Computed properties of Ti2NbFe (P4/mmm)

Ti2NbFe was built from Ta2NbFe (P4/mmm) by replacing Ta by Ti.

How was it computed?
Our DFT code relaxed the cell in r2SCAN, with our DFT code's soft PAW datasets, plane waves to 500 eV, Gaussian smearing of 0.1 eV. A copy was also relaxed with the hybrid HISS (our DFT code), PBEsol (our DFT code) and the machine-learned potential MACE-MPA-0.

Computing times, on virtual CPUs of a shared Intel Xeon server
Method | k-points | One run
r2SCAN (our DFT code) | 12×12×6 | 98 s on 1 CPU
PBEsol (our DFT code) | 12×12×6 | 48 s on 1 CPU
mBEEF (VASP) | 12×12×6 | not given
r2SCAN (our DFT code, second run) | 12×12×6 | 2.4 min on 1 CPU
HISS (our DFT code) | 10×10×5 | 2.7 min on 2 CPUs
RPA@PBEsol (VASP) | n/a | not given
MACE-MPA-0 | n/a | under 1 s on 1 CPU
PBEsol+DMFT (w2dynamics) | 18×18×8 | not given
One run is the wall time to compute the 4-atom cell from scratch, at fixed geometry with those k-points, plus any analysis of its bands, orbitals and charges, which differs between methods. The RPA's time for a cell covers about twenty starts of its program, on the primitive cell and several k-meshes, which count as one run. DMFT's k-points and times are for primitive cells, which can have fewer atoms, and one run covers its bands and all the iterations of its loop.

The properties listed below are for a state with no moment on Fe. The Fermi velocity is from interpolated bands, which at times puts it 10 to 20% too low. HISS tends to make a metal's bands too wide and its moments too large, so a GGA is often nearer to measurement. HISS is a doubly range-separated hybrid on PBE, with exact exchange only at middle range. The density of states is a broadened average over interpolated bands, and can be 20% or more from the value at the Fermi level itself.

What does the calculation predict?
Property | r2SCAN | HISS | PBEsol | MACE-MPA-0
Formation energy (eV/atom) | −0.067 | n/a | −0.191 | −0.157
Volume per atom (Å³) | 15.16 | 15.07 | 14.71 | 15.42
Bulk modulus (GPa) | n/a | n/a | 169 | 149
Density of states at E_F (states/eV per atom) | 0.73 | 0.50 | 0.82 | n/a
Shear modulus (GPa) | n/a | n/a | 53 | 27
Debye temperature from elasticity (K) | n/a | n/a | 380 | 272
Highest phonon at Γ (cm⁻¹) | 287 | n/a | 285 | 290
Mean Fermi velocity (10⁵ m/s) | 3.3 | 4.1 | 3.4 | n/a

It has no band gap in r2SCAN. It has none in HISS either. Dynamical mean-field theory (PBEsol+DMFT in w2dynamics; U = 6.6 eV and J = 0.82 eV on Fe d; U = 3 eV and J = 0.48 eV on Nb d; U = 3.7 eV and J = 0.57 eV on Ti d) describes the paramagnet at 600 K. Such results depend on U and J. The paramagnet is a Fermi liquid. It has a mass enhancement of 1.2 and no large unscreened d moment.

What is known of its stability?
At 0 K, r2SCAN finds no imaginary vibration at the zone centre. The RPA's numerical error is about 5 meV per atom in a crystal with a clear gap and 15 in one without (40 in a magnetic metal), or at times three times that, so it doesn't resolve smaller differences. Its formation energies count from magnetic elements whose own energies can be 0.1 to 0.2 eV per atom off. In RPA@PBEsol (VASP), at the r2SCAN geometry and so with some strain energy, this crystal's formation energy from the elements is −0.124 eV/atom.

Where are the atoms?
The crystal is tetragonal (P4/mmm). Its primitive cell in POSCAR format:
Ti2NbFe
1.0
2.966 0 0
0 2.966 0
0 0 6.8923
Fe Nb Ti
1 1 2
Direct
0.5 0.5 0.5
0.5 0.5 0
0 0 0.2897
0 0 0.7103